CaMg3Ge8O20 (Pm)

This crystal was built from CaGe2O5 (Pbam) by replacing 75% of the Ca by Mg in an ordered pattern.

Method
We optimised the atoms and lattice with plane-wave r2SCAN in VASP, keeping the symmetry. We then ran the hybrid HSE06 (VASP) on the result.

Computing times, on virtual CPUs of a shared Intel Xeon server
Method | k-points | One run
r2SCAN (VASP) | 3×3×4 | 4.5 min on 8 CPUs
HSE06 (VASP) | 2×2×2 | 12 min on 16 CPUs
One run is the wall time to compute the 32-atom cell from scratch, at fixed geometry with those k-points, plus any analysis of its bands, orbitals and charges, which differs between methods.

Properties
Band gap (eV): r2SCAN gives 3.57, HSE06 gives 4.75
Formation energy (eV/atom): r2SCAN gives −2.174
Volume per atom (Å³): r2SCAN gives 10.30
Harmonic-mean electron mass (m_e): r2SCAN gives 0.326

In r2SCAN the gap is direct; the valence edge is mainly O p; the conduction edge is mainly Ge s and O s.

Stability
Its r2SCAN energy of mixing from CaGe2O5 and MgGe2O5 in the Pbam structure is +5 meV/atom.

Structure
The crystal is monoclinic (Pm). Its primitive cell in POSCAR format:
CaMg3Ge8O20
1.0
7.3263 0.0073 0
0.0083 7.9624 0
0 0 5.6489
O Mg Ca Ge
20 3 1 8
Direct
0.0063 0.5002 0.2826
0.0063 0.5002 0.7174
0.4846 0.9868 0.7128
0.4846 0.9868 0.2872
0.1548 0.0747 0
0.8501 0.9214 0
0.6607 0.44 0
0.3477 0.5744 0
0.1442 0.09 0.5
0.8491 0.9173 0.5
0.6509 0.413 0.5
0.3571 0.5887 0.5
0.1286 0.8015 0.2578
0.8762 0.2034 0.7435
0.8762 0.2034 0.2565
0.1286 0.8015 0.7422
0.6369 0.6992 0.7422
0.379 0.2978 0.2537
0.379 0.2978 0.7463
0.6369 0.6992 0.2578
0.1637 0.3484 0
0.8379 0.6547 0
0.3244 0.8432 0
0.629 0.1535 0
0.998 0.0017 0.2445
0.998 0.0017 0.7555
0.5049 0.5031 0.7545
0.5049 0.5031 0.2455
0.1174 0.6498 0.5
0.8904 0.352 0.5
0.6129 0.8474 0.5
0.3806 0.1441 0.5